Relaxed structures: CoAg3Al3

Films of CoAg3Al3 with (11-20) faces were cut to different thicknesses. Each has the bulk's composition, and bare surfaces. The in-plane lattice was held at the bulk's, and all atoms relaxed.

The (11-20) surface of CoAg3Al3 (R3m), 4.3 Å film, spin-polarized, relaxed in r2SCAN (doubtful: the cells may differ in a second way, such as a distortion that only some of them made, so their differences needn't come from the stated change):
21
Lattice="15.5357 0.0189 0 -0.531 4.9183 0 0 0 15.8441" pbc="T T F"
Ag 10.949 1.097 6.494
Al -0.056 2.112 6.513
Al 8.6 2.256 6.506
Ag 13.088 3.209 6.486
Al 6.28 3.378 6.502
Ag 3.841 4.41 6.535
Co 2.042 0.867 6.841
Ag 13.389 0.777 7.922
Al 6.527 0.895 7.922
Ag 4.232 2.015 7.922
Co 1.695 3.197 7.922
Ag 10.667 3.542 7.922
Al -0.371 4.49 7.922
Al 8.355 4.697 7.922
Co 2.042 0.867 9.003
Al -0.056 2.112 9.332
Al 8.6 2.256 9.338
Al 6.28 3.378 9.342
Ag 3.841 4.41 9.309
Ag 10.949 1.097 9.35
Ag 13.088 3.209 9.358

The (11-20) surface of CoAg3Al3 (R3m), 4.3 Å film, spin-polarized, relaxed in PBEsol (doubtful: the cells may differ in a second way, such as a distortion that only some of them made, so their differences needn't come from the stated change):
21
Lattice="15.2958 -0.0001 0 -0.5288 4.8976 0 0 0 15.8441" pbc="T T F"
Ag 10.784 1.078 6.51
Al 0.018 2.116 6.527
Al 8.462 2.239 6.499
Ag 12.911 3.157 6.512
Al 6.123 3.335 6.498
Ag 3.742 4.429 6.537
Co 2.005 0.836 6.857
Ag 13.188 0.733 7.922
Al 6.369 0.86 7.922
Ag 4.126 2.037 7.922
Co 1.681 3.19 7.922
Ag 10.507 3.513 7.922
Al -0.34 4.479 7.922
Al 8.224 4.681 7.922
Co 2.005 0.836 8.987
Ag 10.784 1.078 9.334
Al 0.018 2.116 9.317
Al 8.462 2.239 9.345
Ag 12.911 3.157 9.332
Al 6.123 3.335 9.346
Ag 3.742 4.429 9.307

The (11-20) surface of CoAg3Al3 (R3m), 5.7 Å film, spin-polarized, relaxed in r2SCAN (doubtful: the cells may differ in a second way, such as a distortion that only some of them made, so their differences needn't come from the stated change):
28
Lattice="15.5357 0.0189 0 -0.531 4.9183 0 0 0 17.2661" pbc="T T F"
Ag 10.885 1.082 6.492
Al 8.601 2.41 6.541
Ag 13.18 2.941 6.522
Ag 3.848 4.83 6.549
Al 0.023 1.64 6.577
Al 6.207 3.565 6.561
Co 1.771 3.254 7.224
Ag 13.375 0.513 7.812
Co 1.999 0.808 7.775
Al 6.498 1.119 7.821
Ag 4.167 2.371 7.849
Ag 10.693 3.537 7.807
Al -0.357 4.12 7.879
Al 8.339 4.811 7.871
Al -0.091 1.661 9.387
Al 8.604 2.352 9.395
Al 6.233 3.578 9.445
Ag 3.901 4.83 9.417
Ag 10.959 1.078 9.459
Ag 13.109 2.972 9.454
Co 1.733 3.267 9.491
Co 2.037 0.795 10.042
Ag 13.445 0.481 10.744
Al 6.473 1.106 10.705
Ag 4.114 2.37 10.718
Al -0.242 4.099 10.689
Al 8.336 4.869 10.725
Ag 10.62 3.541 10.774

The (11-20) surface of CoAg3Al3 (R3m), 5.7 Å film, spin-polarized, relaxed in PBEsol (doubtful: the cells may differ in a second way, such as a distortion that only some of them made, so their differences needn't come from the stated change):
28
Lattice="15.2958 -0.0001 0 -0.5288 4.8976 0 0 0 17.2661" pbc="T T F"
Ag 10.749 1.07 6.502
Al 0.009 1.828 6.541
Al 8.496 2.351 6.507
Ag 12.942 3.012 6.517
Al 6.098 3.46 6.521
Ag 3.752 4.664 6.574
Co 1.985 0.789 7.461
Co 1.724 3.201 7.633
Ag 13.164 0.602 7.827
Al 6.39 1.008 7.8
Ag 4.127 2.241 7.842
Ag 10.525 3.512 7.824
Al -0.381 4.242 7.858
Al 8.228 4.753 7.852
Ag 10.79 1.063 9.442
Al -0.117 1.793 9.408
Al 8.492 2.304 9.414
Ag 12.9 3.05 9.439
Ag 3.863 4.689 9.424
Al 6.125 3.457 9.466
Co 1.989 0.752 9.633
Co 1.721 3.238 9.805
Ag 13.207 0.563 10.749
Al 6.362 1.011 10.745
Ag 4.017 2.215 10.692
Al -0.255 4.277 10.725
Ag 10.484 3.518 10.764
Al 8.232 4.8 10.759

The (11-20) surface of CoAg3Al3 (R3m), 7.1 Å film, spin-polarized, relaxed in r2SCAN (doubtful: the cells may differ in a second way, such as a distortion that only some of them made, so their differences needn't come from the stated change):
35
Lattice="15.5357 0.0189 0 -0.531 4.9183 0 0 0 18.6881" pbc="T T F"
Ag 10.906 0.999 6.383
Ag 13.208 3.193 6.423
Al 8.636 2.229 6.502
Al 6.209 3.415 6.509
Ag 3.902 4.576 6.501
Al 0.126 2.06 6.594
Co 2.106 0.669 7.167
Ag 13.357 0.78 7.747
Ag 10.693 3.452 7.732
Al 6.493 0.941 7.869
Ag 4.178 2.165 7.856
Al -0.409 4.459 7.898
Al 8.363 4.679 7.898
Co 1.726 3.233 8.09
Co 1.859 0.976 9.344
Ag 11.006 0.973 9.344
Al 15.295 2.067 9.344
Al 8.648 2.185 9.344
Ag 12.989 3.285 9.344
Al 6.216 3.469 9.344
Ag 3.744 4.636 9.344
Co 1.726 3.233 10.598
Al 6.493 0.941 10.819
Ag 4.178 2.165 10.832
Al -0.409 4.459 10.79
Al 8.363 4.679 10.79
Ag 13.357 0.78 10.941
Ag 10.693 3.452 10.957
Co 2.106 0.669 11.521
Al 0.126 2.06 12.095
Al 8.636 2.229 12.186
Al 6.209 3.415 12.179
Ag 3.902 4.576 12.187
Ag 10.906 0.999 12.305
Ag 13.208 3.193 12.266

The (11-20) surface of CoAg3Al3 (R3m), 7.1 Å film, spin-polarized, relaxed in PBEsol (doubtful: the cells may differ in a second way, such as a distortion that only some of them made, so their differences needn't come from the stated change):
35
Lattice="15.2958 -0.0001 0 -0.5288 4.8976 0 0 0 18.6881" pbc="T T F"
Ag 10.784 0.588 6.449
Al 8.527 1.96 6.46
Al 6.059 3.279 6.462
Ag 12.956 3.546 6.463
Al 0.079 2.303 6.566
Ag 3.709 4.53 6.551
Co 2.008 0.961 7.138
Ag 13.171 1.124 7.789
Ag 10.55 3.033 7.791
Al 6.367 0.799 7.853
Ag 4.119 2.157 7.892
Al 8.254 4.401 7.877
Al -0.385 4.655 7.901
Co 1.669 3.377 8.09
Ag 10.878 0.578 9.344
Co 1.908 0.957 9.344
Al 8.547 1.907 9.344
Al -0.114 2.242 9.344
Al 6.131 3.323 9.344
Ag 12.821 3.571 9.344
Ag 3.748 4.603 9.344
Co 1.669 3.377 10.598
Al 6.367 0.799 10.835
Ag 4.119 2.157 10.796
Al 8.254 4.401 10.811
Al -0.385 4.655 10.787
Ag 13.171 1.124 10.899
Ag 10.55 3.033 10.897
Co 2.008 0.961 11.55
Al 0.079 2.303 12.122
Ag 3.709 4.53 12.137
Ag 10.784 0.588 12.24
Al 8.527 1.96 12.228
Al 6.059 3.279 12.226
Ag 12.956 3.546 12.225
